Relaxed structures from a DFT study of interstitial Ar in GaN (P63mc)

They can include metastable forms and reference structures, such as a clean host or a free molecule. Learned potentials proposed many of the starting structures, and made any amorphous part.

A periodic cell (ArGa36N36), relaxed in r2SCAN:
73
Lattice="9.5516 0 0 4.7758 8.2719 0 0 0 10.3689" pbc="T T T"
Ga 7.963 4.595 0.012
Ga 11.152 4.596 0.012
Ga 9.558 7.356 0.012
Ar 0.004 0.002 0.925
N 3.203 1.845 1.947
N 6.356 1.844 1.947
N 4.778 4.576 1.947
N 7.968 4.596 1.956
N 11.141 4.597 1.955
N 6.513 7.268 2.046
N 9.555 7.344 1.955
N 12.601 7.27 2.045
N 9.555 2.002 2.05
Ga 1.647 0.948 2.65
Ga 4.779 0.908 2.583
Ga 7.912 0.948 2.649
Ga 3.179 3.679 2.583
Ga 6.378 3.678 2.583
Ga 4.78 6.373 2.647
Ga 9.555 3.75 2.659
Ga 8.028 6.395 2.658
Ga 11.084 6.396 2.656
N 4.782 0.918 4.533
N 3.187 3.68 4.533
N 6.376 3.679 4.533
N 1.606 0.925 4.581
N 7.96 0.924 4.58
N 9.557 3.702 4.597
N 4.782 6.429 4.579
N 7.986 6.423 4.596
N 11.131 6.425 4.596
Ga 3.206 1.849 5.186
Ga 6.358 1.849 5.184
Ga 9.559 1.851 5.185
Ga 4.781 4.58 5.184
Ga 7.955 4.592 5.204
Ga 11.16 4.592 5.205
Ga 6.384 7.35 5.184
Ga 12.732 7.349 5.185
Ga 9.558 7.366 5.204
N 3.202 1.845 7.122
N 6.351 1.846 7.12
N 9.553 1.843 7.132
N 4.777 4.573 7.12
N 7.95 4.587 7.139
N 11.156 4.586 7.139
N 6.374 7.346 7.131
N 12.73 7.346 7.132
N 9.552 7.363 7.139
Ga 1.607 0.924 7.739
Ga 7.945 0.926 7.736
Ga 9.553 3.687 7.741
Ga 4.777 6.414 7.737
Ga 7.971 6.425 7.742
Ga 11.133 6.425 7.741
Ga 4.777 0.921 7.782
Ga 3.189 3.672 7.782
Ga 6.365 3.672 7.782
N 4.782 0.914 9.732
N 1.659 0.954 9.657
N 7.904 0.956 9.653
N 3.185 3.68 9.732
N 6.379 3.68 9.733
N 9.557 3.757 9.683
N 4.783 6.363 9.654
N 8.033 6.395 9.684
N 11.085 6.397 9.684
Ga 9.559 1.987 10.277
Ga 6.501 7.28 10.28
Ga 12.619 7.281 10.272
Ga 3.202 1.846 10.36
Ga 6.362 1.845 10.361
Ga 4.781 4.583 10.361

A periodic cell (ArGa36N36, charge +2), relaxed in r2SCAN:
73
Lattice="9.5516 0 0 4.7758 8.2719 0 0 0 10.3689" pbc="T T T"
Ga 3.205 1.827 0.013
Ga 6.414 1.812 0.002
Ga 6.368 7.338 -0.001
N 12.622 6.514 1.71
Ar 8.624 0.007 1.862
N 4.817 4.454 1.902
N 11.249 4.618 1.9
N 9.547 7.378 1.948
N 3.226 1.805 1.962
N 6.411 1.869 1.973
N 9.678 2.054 1.975
N 7.989 4.63 1.96
N 6.342 7.329 1.975
Ga 1.655 0.932 2.632
Ga 4.826 0.936 2.621
Ga 3.223 3.619 2.597
Ga 6.372 3.73 2.581
Ga 9.641 3.872 2.611
Ga 4.893 6.172 2.645
Ga 7.956 6.474 2.601
Ga 11.006 6.421 2.678
Ga 7.984 1.811 3.009
N 3.203 3.672 4.537
N 6.407 3.672 4.541
N 9.566 3.701 4.548
N 4.782 6.42 4.54
N 7.968 6.449 4.542
N 1.61 0.926 4.565
N 4.802 0.934 4.561
N 11.144 6.459 4.574
N 7.993 1.003 4.68
Ga 3.206 1.838 5.209
Ga 4.788 4.573 5.207
Ga 7.975 4.628 5.209
Ga 11.183 4.599 5.197
Ga 6.383 7.361 5.193
Ga 9.534 7.381 5.208
Ga 12.756 7.372 5.174
Ga 6.331 1.859 5.291
Ga 9.643 1.874 5.289
N 4.794 4.567 7.135
N 7.966 4.601 7.144
N 11.157 4.575 7.119
N 12.742 7.343 7.125
N 6.374 7.357 7.131
N 9.532 7.368 7.133
N 3.193 1.825 7.153
N 6.369 1.836 7.197
N 9.577 1.845 7.199
Ga 4.805 6.41 7.726
Ga 11.109 6.419 7.689
Ga 1.613 0.908 7.812
Ga 4.778 0.916 7.814
Ga 7.973 0.915 7.771
Ga 3.193 3.66 7.772
Ga 6.389 3.675 7.803
Ga 9.557 3.695 7.78
Ga 7.957 6.438 7.785
N 11.055 6.376 9.621
N 7.986 0.845 9.736
N 6.411 3.648 9.743
N 3.195 3.657 9.72
N 9.548 3.684 9.722
N 4.819 6.379 9.678
N 7.955 6.439 9.738
N 1.603 0.911 9.769
N 4.802 0.918 9.763
Ga 12.687 7.175 10.06
Ga 9.571 1.872 10.323
Ga 4.801 4.547 10.325
Ga 11.154 4.574 10.308
Ga 7.973 4.607 10.362
Ga 9.547 7.351 10.353

A periodic cell (ArGa36N36, charge +1, atomic moments summing to 0.8 μB), relaxed in r2SCAN:
73
Lattice="9.5516 0 0 4.7758 8.2719 0 0 0 10.3689" pbc="T T T"
Ga 3.207 1.826 0.017
Ga 6.422 1.812 0.024
Ga 9.562 1.865 0.021
N 12.69 6.332 1.557
N 4.818 4.405 1.901
N 11.178 4.522 1.913
N 9.589 7.359 1.945
N 3.222 1.778 1.965
N 6.405 1.882 1.99
N 9.663 2.094 1.991
N 7.965 4.648 1.962
N 6.329 7.341 1.96
Ar 8.469 0.002 2.135
Ga 4.836 0.925 2.618
Ga 1.602 0.954 2.61
Ga 3.192 3.609 2.579
Ga 6.367 3.733 2.591
Ga 9.612 3.869 2.621
Ga 4.862 6.167 2.572
Ga 11.098 6.343 2.577
Ga 7.961 6.493 2.585
Ga 8.001 1.871 3.024
N 3.201 3.672 4.529
N 4.78 6.428 4.503
N 7.974 6.461 4.53
N 11.172 6.468 4.512
N 1.597 0.94 4.558
N 4.805 0.943 4.564
N 6.404 3.683 4.553
N 9.556 3.717 4.568
N 7.984 1.048 4.715
Ga 3.2 1.838 5.2
Ga 4.778 4.591 5.189
Ga 7.971 4.642 5.214
Ga 11.185 4.616 5.173
Ga 6.379 7.37 5.164
Ga 9.561 7.377 5.174
Ga 12.76 7.398 5.154
Ga 6.328 1.873 5.313
Ga 9.638 1.893 5.309
N 4.794 4.57 7.121
N 7.965 4.609 7.149
N 11.159 4.581 7.104
N 6.381 7.366 7.11
N 9.547 7.368 7.111
N 12.751 7.353 7.109
N 3.195 1.827 7.15
N 6.374 1.838 7.221
N 9.577 1.85 7.217
Ga 4.812 6.416 7.713
Ga 11.126 6.423 7.694
Ga 1.611 0.913 7.818
Ga 4.779 0.914 7.815
Ga 7.98 0.91 7.806
Ga 3.192 3.666 7.769
Ga 6.387 3.683 7.811
Ga 9.561 3.702 7.792
Ga 7.965 6.449 7.776
N 4.849 6.372 9.643
N 11.071 6.378 9.611
N 6.415 3.646 9.745
N 3.196 3.657 9.716
N 9.545 3.676 9.724
N 7.965 6.447 9.73
N 7.996 0.83 9.778
N 1.6 0.919 9.771
N 4.807 0.918 9.764
Ga 12.722 7.163 10.136
Ga 4.799 4.551 10.332
Ga 11.154 4.574 10.339
Ga 7.977 4.609 10.363
Ga 6.369 7.345 10.362
Ga 9.566 7.346 10.351

A periodic cell (ArGa36N36, charge +2), relaxed in r2SCAN:
73
Lattice="9.5516 0 0 4.7758 8.2719 0 0 0 10.3689" pbc="T T T"
Ga 4.805 4.414 0.029
Ga 11.125 4.416 0.03
Ga 6.448 7.31 0.037
Ga 9.486 7.309 0.037
Ga 12.74 7.11 0.185
N 3.183 1.798 1.948
N 6.347 1.796 1.892
N 9.571 1.792 1.891
N 4.777 4.465 1.948
N 11.145 4.467 1.949
N 7.961 4.558 1.948
N 6.426 7.333 1.947
N 9.494 7.334 1.947
N 12.737 7.275 2.126
Ga 7.958 0.999 2.472
Ga 4.933 6.285 2.461
Ga 10.986 6.287 2.469
Ga 1.607 0.881 2.587
Ga 4.76 0.881 2.586
Ga 3.184 3.616 2.636
Ga 6.381 3.624 2.587
Ga 9.541 3.622 2.587
Ga 7.961 6.388 2.639
Ga 12.744 7.323 4.159
N 4.861 6.384 4.39
N 11.076 6.388 4.394
N 1.605 0.903 4.533
N 4.772 0.904 4.532
N 7.965 0.95 4.461
N 6.373 3.674 4.533
N 9.557 3.675 4.534
N 3.188 3.686 4.588
N 7.967 6.427 4.582
Ga 6.344 1.841 5.106
Ga 9.584 1.842 5.107
Ga 3.188 1.836 5.183
Ga 4.794 4.612 5.188
Ga 7.965 4.583 5.177
Ga 11.135 4.614 5.192
Ga 6.355 7.337 5.169
Ga 9.578 7.34 5.17
Ar 12.746 6.877 6.399
N 3.182 1.866 7.127
N 6.296 1.927 7.067
N 9.621 1.927 7.07
N 7.962 4.603 7.124
N 6.338 7.367 7.146
N 9.586 7.37 7.145
N 4.769 4.705 7.189
N 11.154 4.716 7.191
Ga 7.959 1.257 7.527
Ga 7.963 6.439 7.746
Ga 1.609 0.935 7.76
Ga 4.756 0.938 7.761
Ga 3.183 3.708 7.773
Ga 6.349 3.744 7.767
Ga 9.577 3.748 7.767
Ga 4.922 6.472 8.1
Ga 11.014 6.496 8.098
N 12.732 7.984 8.501
N 1.614 0.844 9.7
N 4.765 0.844 9.702
N 3.189 3.607 9.716
N 6.403 3.569 9.703
N 9.529 3.567 9.704
N 7.966 6.358 9.694
N 7.964 0.637 9.791
N 4.848 6.295 9.983
N 11.085 6.292 9.974
Ga 6.347 1.731 10.316
Ga 9.583 1.73 10.315
Ga 3.19 1.784 10.367
Ga 7.967 4.528 10.362

A periodic cell (ArGa36N36, charge +1, atomic moments summing to 0.8 μB), relaxed in r2SCAN:
73
Lattice="9.5516 0 0 4.7758 8.2719 0 0 0 10.3689" pbc="T T T"
Ga 9.597 1.849 0.001
Ga 7.962 4.602 0.015
Ga 6.396 7.396 0.001
Ga 12.75 7.366 0.017
Ar 3.793 2.195 1
N 6.343 1.805 1.981
N 9.571 1.834 1.959
N 4.733 4.597 1.981
N 7.954 4.595 1.955
N 11.165 4.574 1.962
N 6.371 7.378 1.959
N 9.539 7.389 1.961
N 12.738 7.359 1.957
Ga 7.963 0.92 2.586
Ga 6.359 3.675 2.581
Ga 9.547 3.678 2.584
Ga 4.775 6.444 2.585
Ga 7.955 6.434 2.585
Ga 11.146 6.44 2.564
Ga 1.486 0.863 2.745
Ga 4.873 0.824 2.87
Ga 3.148 3.819 2.87
N 3.118 1.806 2.999
N 7.981 0.922 4.532
N 6.378 3.687 4.529
N 9.55 3.688 4.533
N 7.966 6.433 4.534
N 11.158 6.448 4.513
N 4.785 6.458 4.532
N 1.538 0.892 4.72
N 4.867 0.879 4.797
N 3.191 3.783 4.797
Ga 3.196 1.85 5.165
Ga 6.455 1.881 5.21
Ga 9.514 1.876 5.207
Ga 7.962 4.601 5.191
Ga 4.852 4.657 5.211
Ga 11.079 4.655 5.212
Ga 6.378 7.308 5.207
Ga 9.567 7.275 5.213
Ga 12.743 7.362 5.187
N 6.44 1.883 7.131
N 9.508 1.875 7.138
N 4.847 4.64 7.131
N 7.956 4.596 7.15
N 11.07 4.645 7.126
N 6.375 7.301 7.138
N 9.554 7.268 7.127
N 3.184 1.841 7.213
N 12.737 7.357 7.152
Ga 4.913 0.839 7.555
Ga 1.473 0.853 7.632
Ga 3.179 3.84 7.555
Ga 7.967 0.922 7.813
Ga 6.38 3.688 7.818
Ga 9.537 3.693 7.81
Ga 4.779 6.443 7.814
Ga 7.963 6.417 7.81
Ga 11.149 6.44 7.827
Ga 3.199 1.85 9.266
N 4.881 0.857 9.493
N 3.178 3.804 9.493
N 1.579 0.916 9.621
N 7.997 0.928 9.757
N 6.358 3.676 9.772
N 9.56 3.687 9.755
N 7.968 6.441 9.754
N 11.156 6.446 9.768
N 4.799 6.469 9.757
Ga 6.38 1.81 10.344
Ga 4.753 4.628 10.343
Ga 11.175 4.589 10.349
Ga 9.556 7.39 10.349

A periodic cell (ArGa36N36, charge +1, atomic moments summing to 0.8 μB), relaxed in r2SCAN:
73
Lattice="9.5516 0 0 4.7758 8.2719 0 0 0 10.3689" pbc="T T T"
Ga 3.183 1.823 0.009
Ga 12.742 7.332 0.012
Ar 7.595 4.778 0.979
N 3.184 1.818 1.949
N 9.549 1.846 1.955
N 6.382 1.858 1.951
N 4.825 4.542 1.963
N 11.118 4.562 1.953
N 6.415 7.308 1.964
N 9.526 7.302 1.952
N 12.744 7.325 1.952
Ga 1.597 0.899 2.571
Ga 4.779 0.899 2.554
Ga 7.964 0.897 2.577
Ga 3.188 3.655 2.571
Ga 4.79 6.404 2.574
Ga 11.146 6.41 2.578
Ga 9.665 3.591 2.785
Ga 6.272 3.569 2.865
Ga 7.985 6.545 2.863
N 8.015 4.554 3.038
N 1.598 0.909 4.519
N 4.772 0.907 4.503
N 7.965 0.89 4.526
N 3.182 3.653 4.518
N 4.774 6.418 4.523
N 11.155 6.416 4.526
N 9.63 3.609 4.747
N 6.288 3.61 4.795
N 7.963 6.517 4.797
Ga 6.364 1.734 5.202
Ga 9.557 1.749 5.204
Ga 3.188 1.822 5.176
Ga 4.702 4.613 5.205
Ga 7.964 4.578 5.167
Ga 11.205 4.605 5.204
Ga 12.741 7.332 5.185
Ga 6.3 7.385 5.206
Ga 9.626 7.386 5.204
N 6.37 1.724 7.118
N 9.549 1.744 7.13
N 3.186 1.817 7.145
N 4.702 4.616 7.124
N 11.197 4.607 7.13
N 12.738 7.325 7.143
N 6.292 7.375 7.125
N 9.626 7.372 7.12
N 7.96 4.571 7.193
Ga 6.225 3.565 7.542
Ga 7.96 6.581 7.543
Ga 9.686 3.571 7.597
Ga 1.594 0.901 7.815
Ga 4.775 0.896 7.82
Ga 7.958 0.872 7.806
Ga 3.181 3.654 7.815
Ga 4.761 6.419 7.811
Ga 11.159 6.421 7.806
Ga 7.958 4.582 9.209
N 6.281 3.597 9.484
N 7.969 6.527 9.487
N 9.592 3.635 9.572
N 7.963 0.9 9.749
N 1.585 0.915 9.756
N 4.776 0.901 9.762
N 3.17 3.661 9.758
N 4.79 6.407 9.76
N 11.146 6.414 9.751
Ga 6.373 1.852 10.337
Ga 4.796 4.547 10.338
Ga 6.403 7.334 10.338
Ga 9.528 7.315 10.34
Ga 9.539 1.855 10.356
Ga 11.106 4.57 10.355

A periodic cell (ArGa36N36), relaxed in r2SCAN:
73
Lattice="9.5516 0 0 4.7758 8.2719 0 0 0 10.3689" pbc="T T T"
Ga 4.791 4.601 0.038
Ga 7.98 4.591 0.038
Ga 11.154 4.589 0.04
Ga 6.364 7.335 0.036
Ga 12.772 7.333 0.034
Ga 9.568 1.829 0.053
Ga 4.785 0.935 1.454
N 3.064 1.894 1.679
N 6.506 1.889 1.683
N 9.563 7.325 1.819
N 9.564 1.838 1.996
N 4.788 4.573 1.99
N 7.987 4.62 1.981
N 11.138 4.62 1.98
N 6.378 7.347 1.983
N 12.749 7.348 1.98
Ga 1.637 0.932 2.572
Ga 7.939 0.932 2.571
Ga 6.415 3.65 2.563
Ga 3.159 3.65 2.564
Ga 9.562 3.68 2.611
Ga 4.787 6.423 2.617
Ga 8.001 6.471 2.598
Ga 11.126 6.472 2.597
Ar 4.792 1.605 3.532
N 9.568 3.679 4.548
N 1.651 0.929 4.551
N 7.936 0.929 4.551
N 3.182 3.634 4.566
N 6.406 3.633 4.563
N 4.792 6.428 4.555
N 8.01 6.457 4.556
N 11.129 6.456 4.558
Ga 9.569 1.836 5.147
Ga 4.794 4.574 5.162
Ga 7.98 4.601 5.171
Ga 11.156 4.6 5.171
Ga 6.394 7.35 5.174
Ga 12.742 7.35 5.176
Ga 9.569 7.303 5.388
Ga 3.122 1.853 5.469
Ga 6.465 1.854 5.468
N 4.795 0.895 5.702
N 9.565 1.831 7.094
N 4.791 4.584 7.115
N 7.981 4.579 7.116
N 11.152 4.579 7.116
N 6.376 7.327 7.125
N 12.754 7.327 7.128
N 3.077 1.884 7.424
N 6.503 1.888 7.419
N 9.565 7.179 7.369
Ga 4.792 0.874 7.648
Ga 1.518 0.868 7.8
Ga 8.059 0.869 7.799
Ga 3.187 3.744 7.795
Ga 6.395 3.745 7.797
Ga 9.566 3.66 7.766
Ga 4.79 6.413 7.778
Ga 7.925 6.371 7.81
Ga 11.207 6.371 7.81
N 1.526 0.859 9.718
N 8.062 0.857 9.717
N 9.568 3.663 9.739
N 3.199 3.762 9.719
N 6.384 3.761 9.721
N 4.794 6.417 9.74
N 7.918 6.399 9.743
N 11.219 6.396 9.743
N 4.795 0.911 9.783
Ga 3.064 1.904 10.101
Ga 6.523 1.901 10.105
Ga 9.568 7.214 10.191

A periodic cell (ArGa36N36), relaxed in r2SCAN:
73
Lattice="9.5516 0 0 4.7758 8.2719 0 0 0 10.3689" pbc="T T T"
Ga 3.182 1.737 0.018
Ga 9.522 1.739 0.019
Ga 4.85 4.616 0.019
Ga 7.857 4.614 0.018
Ga 6.354 7.343 -0.001
Ga 9.478 7.391 0.025
Ga 12.777 7.392 0.024
N 3.163 1.719 1.941
N 9.534 1.72 1.942
N 4.837 4.628 1.94
N 7.854 4.628 1.938
N 6.348 1.819 1.958
N 11.124 4.573 1.984
N 6.349 7.335 1.961
N 9.462 7.369 1.954
N 12.785 7.367 1.954
Ga 3.308 3.574 2.317
Ga 9.389 3.577 2.319
Ga 11.124 6.561 2.375
Ga 1.572 0.88 2.629
Ga 4.759 0.897 2.637
Ga 7.938 0.897 2.636
Ga 6.347 3.657 2.639
Ga 4.775 6.424 2.629
Ga 7.921 6.423 2.628
Ga 11.132 4.559 3.991
N 3.28 3.595 4.274
N 9.427 3.596 4.27
N 11.13 6.467 4.351
N 1.575 0.908 4.577
N 4.766 0.879 4.576
N 7.937 0.879 4.577
N 6.351 3.652 4.582
N 4.76 6.409 4.576
N 7.946 6.408 4.574
Ga 6.353 1.811 5.197
Ga 3.181 1.854 5.155
Ga 9.52 1.856 5.154
Ga 7.982 4.549 5.157
Ga 4.721 4.551 5.162
Ga 6.354 7.334 5.203
Ga 9.574 7.292 5.177
Ga 12.686 7.295 5.176
Ar 11.117 4.276 6.107
N 6.346 1.811 7.133
N 3.166 1.867 7.143
N 9.528 1.87 7.142
N 4.71 4.555 7.14
N 7.989 4.552 7.14
N 6.348 7.332 7.141
N 9.57 7.298 7.147
N 12.679 7.3 7.144
Ga 7.939 0.895 7.749
Ga 6.35 3.655 7.737
Ga 1.571 0.916 7.754
Ga 4.754 0.891 7.75
Ga 4.746 6.407 7.763
Ga 7.949 6.405 7.761
Ga 11.127 6.468 8.019
Ga 3.235 3.623 8.058
Ga 9.464 3.625 8.062
N 11.127 4.581 8.339
N 1.576 0.899 9.707
N 4.765 0.906 9.696
N 7.939 0.908 9.694
N 6.353 3.653 9.682
N 4.768 6.429 9.712
N 7.938 6.426 9.712
N 3.304 3.591 10.017
N 9.408 3.593 10.017
N 11.129 6.577 9.986
Ga 6.352 1.825 10.35
Ga 11.133 4.597 10.263

A periodic cell (ArGa36N36), relaxed in r2SCAN:
73
Lattice="9.5516 0 0 4.7758 8.2719 0 0 0 10.3689" pbc="T T T"
Ga 3.189 1.835 0.005
Ga 6.325 1.874 0.03
Ga 9.606 1.877 0.031
Ga 4.792 4.503 0.024
Ga 11.137 4.506 0.023
Ga 6.459 7.381 0.024
Ga 9.472 7.379 0.024
N 4.777 4.486 1.947
N 11.145 4.488 1.947
N 6.451 7.391 1.941
N 9.466 7.391 1.941
N 3.185 1.83 1.967
N 6.309 1.853 1.965
N 9.611 1.85 1.966
N 7.961 4.583 1.967
N 12.734 7.338 2.008
Ga 4.912 6.347 2.323
Ga 11.007 6.349 2.328
Ga 7.959 1.034 2.414
Ga 1.612 0.914 2.632
Ga 4.758 0.914 2.631
Ga 3.185 3.647 2.636
Ga 6.373 3.658 2.636
Ga 9.549 3.658 2.636
Ga 7.959 6.419 2.645
Ga 12.744 7.317 4.052
N 4.913 6.359 4.271
N 11.023 6.362 4.274
N 7.966 0.924 4.415
N 1.6 0.901 4.578
N 4.779 0.899 4.576
N 6.391 3.627 4.575
N 9.54 3.628 4.577
N 3.189 3.678 4.585
N 7.966 6.409 4.588
Ga 3.19 1.827 5.208
Ga 6.402 1.776 5.193
Ga 9.528 1.778 5.192
Ga 4.819 4.599 5.155
Ga 7.965 4.569 5.206
Ga 11.112 4.601 5.154
Ga 6.342 7.315 5.165
Ga 9.59 7.315 5.166
Ar 12.746 6.617 6.118
N 3.185 1.823 7.146
N 7.961 4.571 7.144
N 6.327 7.32 7.146
N 9.594 7.319 7.146
N 6.4 1.792 7.152
N 9.522 1.794 7.151
N 4.8 4.611 7.16
N 11.122 4.613 7.157
Ga 7.96 6.415 7.745
Ga 1.584 0.9 7.769
Ga 4.785 0.899 7.769
Ga 6.375 3.647 7.77
Ga 9.548 3.649 7.769
Ga 3.184 3.675 7.76
Ga 7.962 0.948 7.979
Ga 4.858 6.394 8.064
Ga 11.068 6.396 8.057
N 12.737 7.356 8.291
N 1.603 0.921 9.719
N 4.775 0.92 9.72
N 3.188 3.663 9.713
N 6.379 3.669 9.714
N 9.55 3.671 9.714
N 7.965 6.417 9.691
N 7.967 1.067 9.96
N 4.903 6.361 10.019
N 11.029 6.363 10.01
Ga 12.742 7.373 10.241
Ga 7.964 4.589 10.364

A periodic cell (ArGa36N36, charge +1, atomic moments summing to 0.8 μB), relaxed in r2SCAN:
73
Lattice="9.5516 0 0 4.7758 8.2719 0 0 0 10.3689" pbc="T T T"
Ga 3.176 1.734 0.02
Ga 9.528 1.737 0.021
Ga 4.839 4.613 0.021
Ga 7.866 4.614 0.021
Ga 6.352 7.338 0.001
Ga 9.477 7.374 0.019
Ga 12.776 7.373 0.019
N 3.163 1.726 1.939
N 9.532 1.727 1.939
N 4.828 4.618 1.938
N 7.864 4.619 1.936
N 9.47 7.364 1.945
N 12.774 7.362 1.945
N 6.348 1.818 1.96
N 11.123 4.571 2.008
N 6.347 7.332 1.959
Ga 3.312 3.567 2.361
Ga 9.383 3.57 2.36
Ga 11.122 6.569 2.407
Ga 1.571 0.878 2.627
Ga 4.76 0.897 2.63
Ga 7.936 0.895 2.631
Ga 6.347 3.654 2.635
Ga 4.772 6.422 2.623
Ga 7.921 6.422 2.623
Ga 11.132 4.57 4.02
N 3.264 3.604 4.304
N 9.442 3.608 4.3
N 11.129 6.462 4.378
N 1.575 0.911 4.574
N 4.767 0.884 4.571
N 7.939 0.883 4.573
N 6.352 3.654 4.578
N 4.76 6.412 4.569
N 7.946 6.412 4.567
Ga 3.182 1.845 5.155
Ga 6.353 1.813 5.194
Ga 9.521 1.849 5.153
Ga 4.729 4.559 5.155
Ga 7.975 4.558 5.154
Ga 6.354 7.337 5.198
Ga 9.563 7.302 5.17
Ga 12.695 7.302 5.171
Ar 11.114 4.205 6.158
N 6.348 1.817 7.134
N 3.166 1.869 7.147
N 9.532 1.872 7.145
N 4.718 4.565 7.136
N 7.984 4.564 7.138
N 6.348 7.337 7.138
N 9.557 7.311 7.139
N 12.691 7.314 7.138
Ga 6.35 3.658 7.74
Ga 1.573 0.911 7.758
Ga 4.758 0.901 7.753
Ga 7.94 0.903 7.753
Ga 4.753 6.415 7.763
Ga 7.942 6.414 7.763
Ga 3.292 3.606 8.046
Ga 9.412 3.608 8.049
Ga 11.125 6.539 7.975
N 11.136 4.622 8.226
N 1.576 0.895 9.707
N 4.768 0.9 9.701
N 7.938 0.9 9.701
N 6.352 3.651 9.689
N 4.766 6.421 9.711
N 7.937 6.421 9.711
N 11.126 6.507 9.934
N 3.255 3.608 9.98
N 9.453 3.612 9.978
Ga 6.354 1.822 10.359
Ga 11.13 4.579 10.355

A periodic cell (ArGa70N70), relaxed in r2SCAN:
141
Lattice="9.5516 5.5146 -5.1844 3.1839 11.0292 5.1844 11.1435 -2.7573 5.1844" pbc="T T T"
N 7.993 4.62 -3.17
N 11.154 4.602 -3.215
N 9.562 7.394 -3.23
Ga 6.361 3.675 -2.639
Ga 9.569 3.688 -2.563
Ga 11.145 6.45 -2.604
Ga 7.968 6.467 -2.601
N 6.346 3.672 -0.677
N 15.922 3.692 -0.673
N 7.941 6.455 -0.663
N 14.351 6.45 -0.694
N 12.748 9.185 -0.669
N 1.584 0.916 -0.62
N 9.55 3.674 -0.606
N 12.743 3.671 -0.637
N 11.144 6.442 -0.637
N 9.547 9.219 -0.643
N 11.305 11.867 -0.39
Ga 9.547 1.79 -0.075
Ga 12.742 1.796 -0.065
Ga 7.918 4.616 -0.076
Ga 14.361 4.628 -0.078
Ga 9.523 7.378 -0.058
Ga 12.776 7.364 -0.069
Ga 3.184 1.834 -0.007
Ga 6.37 1.836 -0.038
Ga 4.767 4.596 -0.016
Ga 11.149 4.6 -0.038
Ga 17.519 4.595 -0.018
Ga 6.344 7.349 0.001
Ga 15.933 7.361 -0.017
Ga 14.331 10.115 -0.017
Ga 7.923 10.048 0.079
Ga 11.169 10.05 0.071
Ga 12.814 12.882 0.079
N 4.784 -0.928 1.947
N 3.182 1.848 1.946
N 6.378 1.844 1.922
N 9.54 1.756 1.864
N 12.737 1.765 1.872
N 4.757 4.604 1.94
N 7.882 4.626 1.862
N 14.401 4.635 1.86
N 17.524 4.609 1.934
N 9.496 7.386 1.884
N 12.799 7.39 1.875
N 15.931 7.359 1.939
N 19.102 7.415 1.942
N 14.344 10.111 1.936
N 17.564 10.082 1.941
N 9.544 12.867 1.94
N 15.881 1.861 2.003
N 11.146 4.597 1.961
N 6.349 7.353 1.953
N 7.943 10.078 2.018
N 11.145 10.064 2.009
N 12.774 12.885 2.017
N 15.957 12.856 1.955
Ga 9.383 3.58 2.355
Ga 12.906 3.586 2.361
Ga 11.149 6.617 2.395
Ga 4.786 0.925 2.547
Ga 11.137 11.946 2.546
Ga 7.945 0.887 2.573
Ga 11.138 0.906 2.57
Ga 14.319 0.903 2.624
Ga 3.161 3.697 2.565
Ga 6.334 3.678 2.574
Ga 15.945 3.697 2.601
Ga 4.756 6.439 2.586
Ga 7.943 6.434 2.571
Ga 14.345 6.442 2.574
Ga 17.526 6.447 2.581
Ga 20.693 6.489 2.584
Ga 6.34 9.18 2.618
Ga 9.534 9.19 2.629
Ga 12.767 9.2 2.605
Ga 15.938 9.195 2.581
Ga 7.957 11.947 2.573
Ga 14.359 11.936 2.583
Ga 17.554 11.92 2.584
Ga 15.932 14.699 2.58
Ga 19.037 9.161 2.87
N 20.692 10.118 3.177
Ga 11.143 4.587 3.992
N 9.454 3.623 4.273
N 12.838 3.63 4.278
N 11.151 6.497 4.333
N 9.582 -1.803 4.543
N 7.965 0.918 4.527
N 11.148 0.956 4.528
N 6.371 3.681 4.529
N 15.907 3.68 4.549
N 4.819 6.44 4.543
N 7.988 6.417 4.527
N 14.314 6.422 4.531
N 17.489 6.407 4.538
N 15.885 9.181 4.537
N 7.956 11.94 4.542
N 11.131 11.925 4.508
N 14.334 11.914 4.52
N 17.534 11.927 4.539
N 14.311 0.918 4.567
N 3.186 9.191 4.564
N 6.362 9.184 4.565
N 9.547 9.162 4.571
N 12.732 9.165 4.551
N 18.944 9.099 4.785
N 20.704 12.137 4.779
Ga 9.543 1.874 5.145
Ga 7.991 4.572 5.147
Ga 20.692 10.119 5.116
Ga 11.155 -0.88 5.183
Ga 12.736 1.887 5.158
Ga 14.292 4.581 5.162
Ga 6.404 7.342 5.183
Ga 9.589 7.311 5.169
Ga 12.71 7.317 5.173
Ga 15.909 7.344 5.179
Ga 4.775 10.11 5.198
Ga 7.96 10.104 5.179
Ga 11.14 10.095 5.17
Ga 14.311 10.086 5.187
Ga 19.066 12.92 5.249
Ga 17.437 10.108 5.263
Ga 22.336 12.928 5.258
Ar 11.147 4.393 6.129
N 12.725 1.913 7.133
N 14.273 4.578 7.14
N 9.604 7.303 7.132
N 12.696 7.313 7.142
N 15.898 7.34 7.14
N 11.143 10.087 7.124
N 14.317 10.093 7.138
N 17.474 10.108 7.201
Ga 9.56 9.159 7.748
Ga 14.303 6.418 7.786
Ga 12.731 9.169 7.773
Ga 15.895 9.172 7.802
Ga 11.15 6.487 8.034
Ga 12.799 3.656 8.063
